Crystal record: TiHf2PtSe8 (P2/m)

This crystal was modelled from TiPt3Se8 (P2/m; itself made from PtSe2 by substitution) by replacing 66.7% of the Pt by Hf in an ordered pattern.

Method
The geometry is from r2SCAN+D3(BJ) (VASP, 450 eV cutoff) under symmetry constraints. Single-point runs followed with the hybrid HSE06+D3(BJ) (VASP) and the hybrid N12-SX (VASP). Values from rev-vdW-DF2 (VASP) follow a separate relaxation.

Computing times, on virtual CPUs of a shared Intel Xeon server
Method | k-points | One run
r2SCAN+D3(BJ) (VASP) | 5×8×3 | not given
r2SCAN+D3(BJ) (GPAW) | 5×8×3 | 3.4 min on 8 CPUs
rev-vdW-DF2 (VASP) | 5×8×3 | not given
r2SCAN-L (VASP) | 5×8×3 | not given
HSE06+D3(BJ) (VASP) | 3×5×2 | not given
N12-SX (VASP) | 3×5×2 | not given
One run is the wall time to compute the 12-atom cell from scratch, at fixed geometry with those k-points, plus any analysis of its bands, orbitals and charges, which differs between methods.

Spin-orbit coupling is left out of the properties listed below, though the crystal holds Pt. N12-SX is a screened hybrid of the Minnesota family, on a nonseparable gradient form that was fitted to molecules and solids. The density of states is a broadened average over interpolated bands, and can be 20% or more from the value at the Fermi level itself.

Properties
Property | Method and value
Band gap (eV) | r2SCAN+D3(BJ) gives 0.14, HSE06+D3(BJ) gives 0.55, rev-vdW-DF2 gives 0.00, N12-SX gives 0.54
Formation energy (eV/atom) | r2SCAN+D3(BJ) gives −1.165, rev-vdW-DF2 gives −1.001
Volume per atom (Å³) | r2SCAN+D3(BJ) gives 23.55, rev-vdW-DF2 gives 23.33
Density of states within 0.4 eV of E_F (states/eV per atom) | rev-vdW-DF2 gives 0.27

The r2SCAN+D3(BJ) gap is so narrow that the bands may be crossed or inverted.

Structure
The crystal is monoclinic (P2/m). Its primitive cell in extended XYZ format, in Å:
12
Lattice="6.2671 0 -0.0387 0 3.6928 0 -0.0606 0 12.2135" pbc="T T T"
Ti 3.103 1.846 6.087
Se 5.131 1.846 4.538
Se 0.923 1.846 1.47
Se 5.283 1.846 10.705
Se 1.076 1.846 7.637
Se 2.114 0 4.563
Se 4.241 0 1.528
Se 1.966 0 10.646
Se 4.092 0 7.611
Pt 0 0 0
Hf -0.03 0 6.107
Hf 3.134 1.846 -0.019